Relaxed structures: BaMnSO

In BaMnSO, every Mn atom was replaced by Mg, Cr or Ni. Each began in the structure of BaMnSO, and the atoms and the lattice relaxed within its symmetry.

BaMnSO (P21/m), spin-polarized, relaxed in PBEsol:
{"group": "P2_1/m", "cell": {"a": 6.659, "b": 6.02, "c": 7.935, "beta": 107.44}, "sites": [["Ba", "2e", 0.2274, 0.75, 0.0568], ["Ba", "2e", 0.2274, 0.75, 0.5568], ["Mn", "2e", 0.1904, 0.25, 0.7979], ["Mn", "2e", 0.1904, 0.25, 0.2979], ["O", "4f", 0, 0.5, 0.75], ["S", "2e", 0.3798, 0.25, 0.0957], ["S", "2e", 0.3799, 0.25, 0.5957]]}

BaMgSO (Cmcm), relaxed in PBEsol:
{"group": "Cmcm", "cell": {"a": 4.068, "b": 12.797, "c": 6.098}, "sites": [["Ba", "4c", 0, 0.3891, 0.75], ["Mg", "4c", 0, 0.0937, 0.75], ["O", "4a", 0, 0, 0], ["S", "4c", 0, 0.3022, 0.25]]}

BaMgSO (Cmcm), relaxed in HSE06:
{"group": "Cmcm", "cell": {"a": 4.095, "b": 12.947, "c": 6.152}, "sites": [["Ba", "4c", 0, 0.387, 0.75], ["Mg", "4c", 0, 0.0904, 0.75], ["O", "4a", 0, 0, 0], ["S", "4c", 0, 0.3062, 0.25]]}

BaCrSO (P21/m), spin-polarized, relaxed in PBEsol:
{"group": "P2_1/m", "cell": {"a": 3.968, "b": 5.997, "c": 6.574, "beta": 107.44}, "sites": [["Ba", "2e", 0.3818, 0.75, 0.7602], ["Cr", "2e", 0.0891, 0.75, 0.1793], ["O", "2a", 0, 0, 0], ["S", "2e", 0.3181, 0.25, 0.6315]]}

BaCrSO (P21/m), spin-polarized, relaxed in r2SCAN:
{"group": "P2_1/m", "cell": {"a": 6.738, "b": 6.034, "c": 8.217, "beta": 107.71}, "sites": [["Ba", "2e", 0.2241, 0.75, 0.0558], ["Ba", "2e", 0.2241, 0.75, 0.5558], ["Cr", "2e", 0.1906, 0.25, 0.2983], ["Cr", "2e", 0.1907, 0.25, 0.7984], ["O", "4f", 0, 0, 0.7502], ["S", "2e", 0.3912, 0.25, 0.5975], ["S", "2e", 0.3914, 0.25, 0.0976]]}

BaCrSO (P21/m), spin-polarized, relaxed in HSE06:
{"group": "P2_1/m", "cell": {"a": 6.767, "b": 6.046, "c": 8.272, "beta": 107.79}, "sites": [["Ba", "2e", 0.2246, 0.75, 0.5561], ["Ba", "2e", 0.2246, 0.75, 0.056], ["Cr", "2e", 0.1904, 0.25, 0.2979], ["Cr", "2e", 0.1904, 0.25, 0.7978], ["O", "4f", 0, 0.5, 0.7499], ["S", "2e", 0.3974, 0.25, 0.0993], ["S", "2e", 0.3975, 0.25, 0.5994]]}

BaNiSO (Cmcm), relaxed in r2SCAN:
{"group": "Cmcm", "cell": {"a": 3.945, "b": 12.28, "c": 6.096}, "sites": [["Ba", "4c", 0, 0.3904, 0.75], ["Ni", "4c", 0, 0.0957, 0.75], ["O", "4a", 0, 0, 0], ["S", "4c", 0, 0.3251, 0.25]]}

BaNiSO (Cmcm), relaxed in HSE06:
{"group": "Cmcm", "cell": {"a": 4.083, "b": 11.94, "c": 6.135}, "sites": [["Ba", "4c", 0, 0.3913, 0.75], ["Ni", "4c", 0, 0.0962, 0.75], ["O", "4a", 0, 0, 0], ["S", "4c", 0, 0.3322, 0.25]]}

BaMgSO (P21/m), held on the lattice of BaMnSO, relaxed in PBEsol:
{"group": "P2_1/m", "cell": {"a": 3.968, "b": 6.02, "c": 6.651, "beta": 107.25}, "sites": [["Ba", "2e", 0.39, 0.25, 0.7802], ["Mg", "2e", 0.0952, 0.25, 0.1906], ["O", "2a", 0, 0, 0], ["S", "2e", 0.2996, 0.75, 0.5984]]}

BaMgSO (P21/m), held on the lattice of BaMnSO, relaxed in r2SCAN:
{"group": "P2_1/m", "cell": {"a": 4.069, "b": 6.143, "c": 6.769, "beta": 107.44}, "sites": [["Ba", "2e", 0.3878, 0.25, 0.7757], ["Mg", "2e", 0.0911, 0.25, 0.1825], ["O", "2a", 0, 0, 0], ["S", "2e", 0.3057, 0.75, 0.611]]}

BaMgSO (P21/m), held on the lattice of BaMnSO, relaxed in HSE06:
{"group": "P2_1/m", "cell": {"a": 4.087, "b": 6.158, "c": 6.793, "beta": 107.48}, "sites": [["Ba", "2e", 0.3868, 0.25, 0.7736], ["Mg", "2e", 0.0902, 0.25, 0.1805], ["O", "2a", 0, 0, 0], ["S", "2e", 0.3063, 0.75, 0.6123]]}
